Relaxed structures: In8Te2Se5S

Sheets with different numbers of layers were taken from layered In8Te2Se5S, stacked as in the bulk. Each sheet stands free in vacuum, and its atoms and in-plane lattice relaxed.

In8Te2Se5S (Pm), relaxed in PBE+D3(BJ) (VASP):
{"group": "Pm", "cell": {"a": 9.639, "b": 4.099, "c": 12.668, "beta": 102.73}, "sites": [["In", "1a", 0.2783, 0, 0.6029], ["In", "1a", 0.4979, 0, 0.4912], ["In", "1a", 0.7736, 0, 0.1144], ["In", "1a", 0.9993, 0, 0.0082], ["In", "1b", 0.025, 0.5, 0.356], ["In", "1b", 0.2455, 0.5, 0.2439], ["In", "1b", 0.5338, 0.5, 0.8681], ["In", "1b", 0.7549, 0.5, 0.7596], ["S", "1a", 0.2531, 0, 0.1226], ["Se", "1a", 0.8424, 0, 0.3294], ["Se", "1b", 0.0217, 0.5, 0.8779], ["Se", "1b", 0.0959, 0.5, 0.571], ["Se", "1b", 0.5125, 0.5, 0.3577], ["Se", "1b", 0.5921, 0.5, 0.0836], ["Te", "1a", 0.3278, 0, 0.8324], ["Te", "1a", 0.7845, 0, 0.612]]}

A sheet of In8Te2Se5S (Pm), 1 layer, relaxed in PBE+D3(BJ) (VASP):
16
Lattice="4.0905 0 0 0 14.0911 0 0 0 18.7095" pbc="T T F"
Te 0 14.061 6.496
Se 0 7.023 6.623
Se 2.045 3.558 6.658
Se 2.045 10.483 6.693
In 0 4.706 7.928
In 2.045 8.134 7.93
In 2.045 1.242 7.979
In 0 11.631 7.976
In 0 4.746 10.722
In 2.045 8.11 10.725
In 2.045 1.265 10.767
In 0 11.618 10.774
S 0 7.027 11.844
Se 2.045 3.626 12.024
Se 2.045 10.426 12.029
Te 0 14.065 12.244

A sheet of In8Te2Se5S (Pm), 2 layers, relaxed in PBE+D3(BJ) (VASP):
32
Lattice="4.0962 0 0 0 14.1038 0 0 0 27.1202" pbc="T T F"
Te 0 14.048 6.45
Se 2.048 3.58 6.633
Se 0 7.047 6.653
Se 2.048 10.469 6.704
In 2.048 1.24 7.908
In 0 4.713 7.917
In 2.048 8.138 7.977
In 0 11.634 7.966
In 2.048 1.252 10.689
In 0 4.749 10.711
In 2.048 8.113 10.778
In 0 11.621 10.762
S 0 7.014 11.882
Se 2.048 3.598 11.976
Se 2.048 10.45 12.037
Te 0 14.092 12.175
Te 0 4.648 14.956
Se 2.048 8.215 15.05
Se 0 11.696 15.041
Se 2.048 1.091 15.146
In 0 9.36 16.316
In 2.048 12.82 16.336
In 0 2.228 16.435
In 2.048 5.925 16.416
In 0 9.415 19.114
In 2.048 12.796 19.131
In 0 2.2 19.228
In 2.048 5.948 19.201
S 0 11.702 20.231
Se 2.048 8.32 20.435
Se 2.048 0.992 20.465
Te 0 4.659 20.681
